Relaxed structures: Ga4TeSeS2

One point defect at a time was put into a sheet of Ga4TeSeS2: S vacancy (site 1 of 2); Te-on-Se antisite; Ga-on-Te antisite. The perfect cell has 32 atoms. Its lattice was held, and the atoms relaxed.

A sheet of Ga4TeSeS2, relaxed in r2SCAN (VASP):
32
Lattice="-6.5022 7.5357 0 -6.5022 -7.5357 0 0 0 17.8988" pbc="T T F"
Te -4.326 -3.768 6.504
Te -10.829 0 6.504
Te -4.326 0 6.504
Te -4.326 3.768 6.504
Se -7.589 -5.652 6.782
Se -7.589 -1.884 6.782
Se -7.589 1.884 6.782
Se -7.589 5.652 6.782
Ga -6.524 -3.768 7.922
Ga -9.732 -1.884 7.926
Ga -3.23 -1.884 7.926
Ga -6.524 0 7.922
Ga -0.022 0 7.922
Ga -9.732 1.884 7.926
Ga -3.23 1.884 7.926
Ga -6.524 3.768 7.922
Ga -6.503 -3.768 10.361
Ga -9.757 -1.884 10.364
Ga -3.255 -1.884 10.364
Ga -6.503 0 10.361
Ga 0 0 10.361
Ga -9.757 1.884 10.364
Ga -3.255 1.884 10.364
Ga -6.503 3.768 10.361
S -7.586 -5.652 11.352
S -4.335 -3.768 11.356
S -7.586 -1.884 11.352
S -10.837 0 11.356
S -4.335 0 11.356
S -7.586 1.884 11.352
S -4.335 3.768 11.356
S -7.586 5.652 11.352

A sheet of Ga4TeSeS2, relaxed in PBEsol (GPAW):
32
Lattice="-6.4748 7.5078 0 -6.4748 -7.5078 0 0 0 17.8988" pbc="T T F"
Te -4.308 -3.754 6.488
Te -10.783 0 6.488
Te -4.308 0 6.488
Te -4.308 3.754 6.488
Se -7.557 -5.631 6.745
Se -7.557 -1.877 6.745
Se -7.557 1.877 6.745
Se -7.557 5.631 6.745
Ga -6.497 -3.754 7.917
Ga -9.691 -1.877 7.925
Ga -3.217 -1.877 7.925
Ga -6.497 0 7.917
Ga -0.022 0 7.917
Ga -9.691 1.877 7.925
Ga -3.217 1.877 7.925
Ga -6.497 3.754 7.917
Ga -6.476 -3.754 10.359
Ga -9.716 -1.877 10.365
Ga -3.241 -1.877 10.365
Ga -6.476 0 10.359
Ga -0.001 0 10.359
Ga -9.716 1.877 10.365
Ga -3.241 1.877 10.365
Ga -6.476 3.754 10.359
S -7.553 -5.631 11.383
S -4.318 -3.754 11.386
S -7.553 -1.877 11.383
S -10.793 0 11.386
S -4.318 0 11.386
S -7.553 1.877 11.383
S -4.318 3.754 11.386
S -7.553 5.631 11.383

A neutral S vacancy (site 1 of 2) in a sheet of Ga4TeSeS2, 32-atom cell, relaxed in r2SCAN (VASP):
31
Lattice="-6.5022 7.5357 0 -6.5022 -7.5357 0 0 0 17.8988" pbc="T T F"
Te -10.849 0 6.34
Te -4.343 -3.747 6.547
Te -4.326 0 6.518
Te -4.343 3.747 6.547
Se -7.578 -5.645 6.803
Se -7.606 -1.868 6.8
Se -7.606 1.868 6.8
Se -7.578 5.645 6.803
Ga -9.784 -1.819 7.867
Ga -12.97 0 7.906
Ga -6.518 0 7.947
Ga -9.784 1.819 7.867
Ga -6.551 -3.745 7.954
Ga -3.211 -1.869 7.953
Ga -3.211 1.869 7.953
Ga -6.551 3.745 7.954
Ga -9.856 -1.807 10.33
Ga -9.856 1.807 10.33
Ga -6.524 -3.766 10.387
Ga -3.213 -1.863 10.388
Ga -12.689 0 10.368
Ga -6.524 0 10.383
Ga -3.213 1.863 10.388
Ga -6.524 3.766 10.387
S -7.517 -5.69 11.328
S -4.331 -3.787 11.332
S -7.665 -1.863 11.332
S -7.665 1.863 11.332
S -4.331 3.787 11.332
S -7.517 5.69 11.328
S -4.34 0 11.381

A neutral S vacancy (site 1 of 2) in a sheet of Ga4TeSeS2, 32-atom cell, relaxed in PBEsol (GPAW):
31
Lattice="-6.4748 7.5078 0 -6.4748 -7.5078 0 0 0 17.8988" pbc="T T F"
Te -10.803 0 6.254
Te -4.304 0 6.502
Te -4.318 -3.735 6.552
Te -4.318 3.735 6.552
Se -7.539 -5.63 6.782
Se -7.58 -1.858 6.773
Se -7.58 1.858 6.773
Se -7.539 5.63 6.782
Ga -9.762 -1.775 7.86
Ga -12.872 0 7.889
Ga -6.484 0 7.947
Ga -9.762 1.775 7.86
Ga -6.527 -3.727 7.957
Ga -3.196 -1.857 7.964
Ga -3.196 1.857 7.964
Ga -6.527 3.727 7.957
Ga -9.854 -1.728 10.338
Ga -9.854 1.728 10.338
Ga -6.501 -3.743 10.391
Ga -3.195 -1.857 10.401
Ga -12.591 0 10.361
Ga -6.498 0 10.388
Ga -3.195 1.857 10.401
Ga -6.501 3.743 10.391
S -7.462 -5.689 11.346
S -4.306 -3.791 11.346
S -4.306 3.791 11.346
S -7.462 5.689 11.346
S -7.655 -1.849 11.352
S -4.324 0 11.42
S -7.655 1.849 11.352

A neutral Te-on-Se antisite in a sheet of Ga4TeSeS2, 32-atom cell, relaxed in r2SCAN (VASP):
32
Lattice="-6.5022 7.5357 0 -6.5022 -7.5357 0 0 0 17.8988" pbc="T T F"
Te -4.375 -3.751 6.514
Te -10.878 -0.017 6.514
Te -4.277 -0.022 6.514
Te -7.589 1.884 6.547
Te -4.277 3.79 6.514
Se -7.591 -5.652 6.798
Se -7.587 -1.905 6.785
Se -7.587 5.672 6.785
Ga -6.549 -3.773 7.948
Ga -9.715 -1.857 7.942
Ga -3.212 -1.911 7.942
Ga -6.482 -0.053 7.91
Ga -0.046 0.005 7.948
Ga -9.799 1.884 7.918
Ga -3.231 1.884 7.939
Ga -6.482 3.821 7.91
Ga -6.494 -0.009 10.349
Ga -6.494 3.777 10.349
Ga -6.509 -3.769 10.383
Ga -9.755 -1.878 10.377
Ga -3.253 -1.89 10.377
Ga -0.007 0.001 10.383
Ga -9.769 1.884 10.356
Ga -3.254 1.884 10.376
S -7.584 1.884 11.318
S -7.591 -5.652 11.378
S -4.337 -3.772 11.368
S -7.584 -1.877 11.366
S -10.839 0.004 11.368
S -4.335 -0.003 11.362
S -4.335 3.771 11.362
S -7.584 5.644 11.366

A neutral Te-on-Se antisite in a sheet of Ga4TeSeS2, 32-atom cell, relaxed in PBEsol (GPAW):
32
Lattice="-6.4748 7.5078 0 -6.4748 -7.5078 0 0 0 17.8988" pbc="T T F"
Te -4.358 -3.735 6.494
Te -10.832 -0.019 6.494
Te -4.26 -0.02 6.495
Te -7.56 1.877 6.534
Te -4.26 3.774 6.495
Se -7.556 -1.896 6.745
Se -7.556 5.649 6.745
Se -7.558 -5.631 6.76
Ga -6.523 -3.757 7.943
Ga -9.676 -1.851 7.938
Ga -3.201 -1.903 7.938
Ga -6.453 -0.053 7.907
Ga -0.048 0.003 7.943
Ga -9.764 1.877 7.916
Ga -3.217 1.877 7.937
Ga -6.453 3.807 7.907
Ga -6.465 -0.01 10.349
Ga -6.465 3.764 10.349
Ga -6.481 -3.754 10.383
Ga -9.712 -1.871 10.377
Ga -3.237 -1.883 10.377
Ga -0.007 0 10.383
Ga -9.73 1.877 10.357
Ga -3.237 1.877 10.376
S -7.552 1.877 11.345
S -7.557 -5.631 11.408
S -4.318 -3.757 11.398
S -7.551 -1.869 11.398
S -10.793 0.003 11.398
S -4.315 -0.003 11.392
S -4.315 3.757 11.392
S -7.551 5.623 11.398

A neutral Ga-on-Te antisite in a sheet of Ga4TeSeS2, 32-atom cell, relaxed in r2SCAN (VASP):
32
Lattice="-6.5022 7.5357 0 -6.5022 -7.5357 0 0 0 17.8988" pbc="T T F"
Ga -11.052 0 5.741
Te -4.313 0 6.493
Te -4.298 -4.05 6.61
Te -4.298 4.05 6.61
Se -7.526 -5.692 6.786
Se -7.638 -1.832 6.799
Se -7.638 1.832 6.799
Se -7.526 5.692 6.786
Ga -6.569 -3.746 7.927
Ga -3.188 -1.948 7.893
Ga -6.499 0 7.931
Ga -3.188 1.948 7.893
Ga -6.569 3.746 7.927
Ga -9.79 -1.367 8.01
Ga -12.835 0 7.966
Ga -9.79 1.367 8.01
Ga -3.243 -1.9 10.339
Ga -3.243 1.9 10.339
Ga -6.519 -3.753 10.367
Ga -9.769 -1.805 10.431
Ga -12.967 0 10.436
Ga -6.496 0 10.373
Ga -9.769 1.805 10.431
Ga -6.519 3.753 10.367
S -4.333 -3.777 11.322
S -4.308 0 11.319
S -4.333 3.777 11.322
S -7.595 -5.634 11.359
S -7.569 -1.871 11.386
S -7.569 1.871 11.386
S -7.595 5.634 11.359
S -10.868 0 11.555

A neutral Ga-on-Te antisite in a sheet of Ga4TeSeS2, 32-atom cell, relaxed in PBEsol (GPAW):
32
Lattice="-6.4748 7.5078 0 -6.4748 -7.5078 0 0 0 17.8988" pbc="T T F"
Ga -11.004 0 5.724
Te -4.297 0 6.473
Te -4.272 -4.029 6.597
Te -4.272 4.029 6.597
Se -7.447 -5.701 6.759
Se -7.644 -1.822 6.765
Se -7.644 1.822 6.765
Se -7.447 5.701 6.759
Ga -6.544 -3.721 7.91
Ga -3.149 -1.93 7.88
Ga -6.483 0 7.918
Ga -3.149 1.93 7.88
Ga -6.544 3.721 7.91
Ga -9.796 -1.359 8.01
Ga -12.71 0 8.006
Ga -9.796 1.359 8.01
Ga -3.222 -1.889 10.331
Ga -3.222 1.889 10.331
Ga -6.497 -3.736 10.356
Ga -9.739 -1.795 10.435
Ga -6.474 0 10.363
Ga -9.739 1.795 10.435
Ga -6.497 3.736 10.356
Ga -12.911 0 10.467
S -4.319 -3.756 11.341
S -4.294 0 11.339
S -4.319 3.756 11.341
S -7.563 -5.606 11.396
S -7.543 -1.863 11.407
S -7.543 1.863 11.407
S -7.563 5.606 11.396
S -10.816 0 11.608
